Relaxed structures: Ni4GeSi3

Biaxial strain was applied to Ni4GeSi3 in the (10-10) plane. Positive strain is tensile. Indices refer to the conventional cell of the ordered crystal (R3). On the cubic axes of the simpler crystal in which Si and Ge aren't told apart, (10-10) is of the type {211}. The atoms and the rest of the lattice relaxed, so that the only stress is the imposed one.

Ni4GeSi3 (R3), -3% biaxial strain in the (10-10) plane, relaxed in PBE (VASP):
8
Lattice="-0.0109 -2.6588 3.9139 -3.1159 -2.5578 -1.8773 3.1268 -2.5578 -1.8956" pbc="T T T"
Ni -0.656 -4.797 -1.502
Si 0.957 -3.011 -1.287
Si -1.513 -3.006 -0.156
Ni 0.056 -1.194 0.029
Ge -0.052 -6.574 0.122
Ni 1.513 -4.77 0.211
Ni -0.899 -4.765 1.518
Si 0.592 -2.979 1.63

Ni4GeSi3 (R3), +1.5% biaxial strain in the (10-10) plane, relaxed in PBE (VASP):
8
Lattice="-0.0006 -2.69 3.644 -3.2658 -2.7225 -1.8452 3.2665 -2.7225 -1.8463" pbc="T T T"
Ni -0.707 -4.995 -1.429
Si 1.01 -3.131 -1.256
Si -1.617 -3.144 -0.248
Ge 0.016 -6.901 -0.036
Ni -0.024 -1.25 -0.016
Ni 1.639 -4.988 0.091
Ni -0.916 -4.997 1.269
Si 0.598 -3.135 1.434

Ni4GeSi3 (R3), +3% biaxial strain in the (10-10) plane, relaxed in PBE (VASP):
8
Lattice="-0.0001 -2.7198 3.5879 -3.3144 -2.7677 -1.8293 3.3145 -2.7677 -1.8295" pbc="T T T"
Ni -0.722 -5.078 -1.408
Si 1.028 -3.172 -1.247
Si -1.638 -3.204 -0.261
Ge 0.026 -7.004 -0.053
Ni -0.042 -1.268 -0.02
Ni 1.667 -5.052 0.069
Ni -0.919 -5.065 1.237
Si 0.599 -3.176 1.4

Ni4GeSi3 (R3), +3% biaxial strain in the (10-10) plane, other dimensions held, relaxed in PBE (VASP):
8
Lattice="0 -2.7518 3.7157 -3.3144 -2.7518 -1.8579 3.3144 -2.7518 -1.8579" pbc="T T T"
Ni -0.745 -5.076 -1.418
Si 1.027 -3.179 -1.253
Si -1.626 -3.189 -0.247
Ge 0.009 -7 0.004
Ni -0.015 -1.263 0.003
Ni 1.653 -5.07 0.094
Ni -0.9 -5.061 1.335
Si 0.598 -3.182 1.482
